Relaxed structures: HfPtGe

A uniaxial stress strained HfPtGe along [001]. Positive strain is tensile. Indices refer to the conventional cell of the ordered crystal (F-43m). The atoms and the rest of the lattice relaxed, so that the only stress is the imposed one.

HfPtGe (F-43m), relaxed in rSCAN (GPAW):
{"group": "F-43m", "cell": {"a": 6.133}, "sites": [["Ge", "4b", 0, 0, 0.5], ["Hf", "4a", 0, 0, 0], ["Pt", "4d", 0.25, 0.25, 0.75]]}

HfPtGe (F-43m), relaxed in HSE06 (our DFT code):
{"group": "F-43m", "cell": {"a": 6.134}, "sites": [["Ge", "4b", 0, 0, 0.5], ["Hf", "4a", 0, 0, 0], ["Pt", "4c", 0.25, 0.25, 0.25]]}

HfPtGe (F-43m), relaxed in optB88-vdW (CP2K):
{"group": "F-43m", "cell": {"a": 6.183}, "sites": [["Ge", "4b", 0, 0, 0.5], ["Hf", "4a", 0, 0, 0], ["Pt", "4c", 0.25, 0.25, 0.25]]}

HfPtGe (F-43m), +1.2% uniaxial strain along [001], relaxed in r2SCAN (our DFT code):
{"group": "I-4m2", "cell": {"a": 4.321, "c": 6.211}, "sites": [["Ge", "2b", 0, 0, 0.5], ["Hf", "2a", 0, 0, 0], ["Pt", "2d", 0, 0.5, 0.75]]}

HfPtGe (F-43m), +1.2% uniaxial strain along [001], relaxed in PBEsol (VASP):
{"group": "I-4m2", "cell": {"a": 4.294, "c": 6.173}, "sites": [["Ge", "2b", 0, 0, 0.5], ["Hf", "2a", 0, 0, 0], ["Pt", "2d", 0, 0.5, 0.75]]}

HfPtGe (F-43m), +1.2% uniaxial strain along [001], relaxed in LDA (GPAW):
{"group": "I-4m2", "cell": {"a": 4.264, "c": 6.131}, "sites": [["Ge", "2b", 0, 0, 0.5], ["Hf", "2a", 0, 0, 0], ["Pt", "2d", 0, 0.5, 0.75]]}

HfPtGe (F-43m), +1.2% uniaxial strain along [001], relaxed in rSCAN (GPAW):
{"group": "I-4m2", "cell": {"a": 4.318, "c": 6.207}, "sites": [["Ge", "2b", 0, 0, 0.5], ["Hf", "2a", 0, 0, 0], ["Pt", "2d", 0, 0.5, 0.75]]}

HfPtGe (F-43m), +1.2% uniaxial strain along [001], relaxed in HSE06 (our DFT code):
{"group": "I-4m2", "cell": {"a": 4.319, "c": 6.208}, "sites": [["Ge", "2b", 0, 0, 0.5], ["Hf", "2a", 0, 0, 0], ["Pt", "2d", 0, 0.5, 0.75]]}

HfPtGe (F-43m), +1.2% uniaxial strain along [001], relaxed in optB88-vdW (CP2K):
{"group": "I-4m2", "cell": {"a": 4.353, "c": 6.257}, "sites": [["Ge", "2b", 0, 0, 0.5], ["Hf", "2a", 0, 0, 0], ["Pt", "2d", 0, 0.5, 0.75]]}

HfPtGe (F-43m), +2.4% uniaxial strain along [001], relaxed in r2SCAN (our DFT code):
{"group": "I-4m2", "cell": {"a": 4.303, "c": 6.285}, "sites": [["Ge", "2b", 0, 0, 0.5], ["Hf", "2a", 0, 0, 0], ["Pt", "2d", 0, 0.5, 0.75]]}

HfPtGe (F-43m), +2.4% uniaxial strain along [001], relaxed in LDA (GPAW):
{"group": "I-4m2", "cell": {"a": 4.246, "c": 6.203}, "sites": [["Ge", "2b", 0, 0, 0.5], ["Hf", "2a", 0, 0, 0], ["Pt", "2d", 0, 0.5, 0.75]]}

HfPtGe (F-43m), +2.4% uniaxial strain along [001], relaxed in rSCAN (GPAW):
{"group": "I-4m2", "cell": {"a": 4.299, "c": 6.28}, "sites": [["Ge", "2b", 0, 0, 0.5], ["Hf", "2a", 0, 0, 0], ["Pt", "2d", 0, 0.5, 0.75]]}

HfPtGe (F-43m), +2.4% uniaxial strain along [001], relaxed in HSE06 (our DFT code):
{"group": "I-4m2", "cell": {"a": 4.301, "c": 6.281}, "sites": [["Ge", "2b", 0, 0, 0.5], ["Hf", "2a", 0, 0, 0], ["Pt", "2d", 0, 0.5, 0.75]]}

HfPtGe (F-43m), +2.4% uniaxial strain along [001], relaxed in optB88-vdW (CP2K):
{"group": "I-4m2", "cell": {"a": 4.335, "c": 6.331}, "sites": [["Ge", "2b", 0, 0, 0.5], ["Hf", "2a", 0, 0, 0], ["Pt", "2d", 0, 0.5, 0.75]]}

HfPtGe (F-43m), +3.6% uniaxial strain along [001], relaxed in r2SCAN (our DFT code):
{"group": "I-4m2", "cell": {"a": 4.284, "c": 6.359}, "sites": [["Ge", "2b", 0, 0, 0.5], ["Hf", "2a", 0, 0, 0], ["Pt", "2d", 0, 0.5, 0.75]]}

HfPtGe (F-43m), +3.6% uniaxial strain along [001], relaxed in PBEsol (VASP):
{"group": "I-4m2", "cell": {"a": 4.257, "c": 6.32}, "sites": [["Ge", "2b", 0, 0, 0.5], ["Hf", "2a", 0, 0, 0], ["Pt", "2d", 0, 0.5, 0.75]]}

HfPtGe (F-43m), +3.6% uniaxial strain along [001], relaxed in LDA (GPAW):
{"group": "I-4m2", "cell": {"a": 4.227, "c": 6.276}, "sites": [["Ge", "2b", 0, 0, 0.5], ["Hf", "2a", 0, 0, 0], ["Pt", "2d", 0, 0.5, 0.75]]}

HfPtGe (F-43m), +3.6% uniaxial strain along [001], relaxed in rSCAN (GPAW):
{"group": "I-4m2", "cell": {"a": 4.281, "c": 6.354}, "sites": [["Ge", "2b", 0, 0, 0.5], ["Hf", "2a", 0, 0, 0], ["Pt", "2d", 0, 0.5, 0.75]]}

HfPtGe (F-43m), +3.6% uniaxial strain along [001], relaxed in HSE06 (our DFT code):
{"group": "I-4m2", "cell": {"a": 4.283, "c": 6.355}, "sites": [["Ge", "2b", 0, 0, 0.5], ["Hf", "2a", 0, 0, 0], ["Pt", "2d", 0, 0.5, 0.75]]}

HfPtGe (F-43m), +3.6% uniaxial strain along [001], relaxed in optB88-vdW (CP2K):
{"group": "I-4m2", "cell": {"a": 4.317, "c": 6.405}, "sites": [["Ge", "2b", 0, 0, 0.5], ["Hf", "2a", 0, 0, 0], ["Pt", "2d", 0, 0.5, 0.75]]}

HfPtGe (F-43m), +3.6% uniaxial strain along [001], other dimensions held, relaxed in r2SCAN (our DFT code):
{"group": "I-4m2", "cell": {"a": 4.34, "c": 6.359}, "sites": [["Ge", "2b", 0, 0, 0.5], ["Hf", "2a", 0, 0, 0], ["Pt", "2d", 0, 0.5, 0.75]]}

HfPtGe (F-43m), +3.6% uniaxial strain along [001], other dimensions held, relaxed in PBEsol (VASP):
{"group": "I-4m2", "cell": {"a": 4.313, "c": 6.32}, "sites": [["Ge", "2b", 0, 0, 0.5], ["Hf", "2a", 0, 0, 0], ["Pt", "2d", 0, 0.5, 0.75]]}

HfPtGe (F-43m), +3.6% uniaxial strain along [001], other dimensions held, relaxed in LDA (GPAW):
{"group": "I-4m2", "cell": {"a": 4.284, "c": 6.276}, "sites": [["Ge", "2b", 0, 0, 0.5], ["Hf", "2a", 0, 0, 0], ["Pt", "2d", 0, 0.5, 0.75]]}

HfPtGe (F-43m), +3.6% uniaxial strain along [001], other dimensions held, relaxed in rSCAN (GPAW):
{"group": "I-4m2", "cell": {"a": 4.337, "c": 6.354}, "sites": [["Ge", "2b", 0, 0, 0.5], ["Hf", "2a", 0, 0, 0], ["Pt", "2d", 0, 0.5, 0.75]]}

HfPtGe (F-43m), +3.6% uniaxial strain along [001], other dimensions held, relaxed in HSE06 (our DFT code):
{"group": "I-4m2", "cell": {"a": 4.338, "c": 6.355}, "sites": [["Ge", "2b", 0, 0, 0.5], ["Hf", "2a", 0, 0, 0], ["Pt", "2d", 0, 0.5, 0.75]]}

HfPtGe (F-43m), +3.6% uniaxial strain along [001], other dimensions held, relaxed in optB88-vdW (CP2K):
{"group": "I-4m2", "cell": {"a": 4.372, "c": 6.405}, "sites": [["Ge", "2b", 0, 0, 0.5], ["Hf", "2a", 0, 0, 0], ["Pt", "2d", 0, 0.5, 0.75]]}
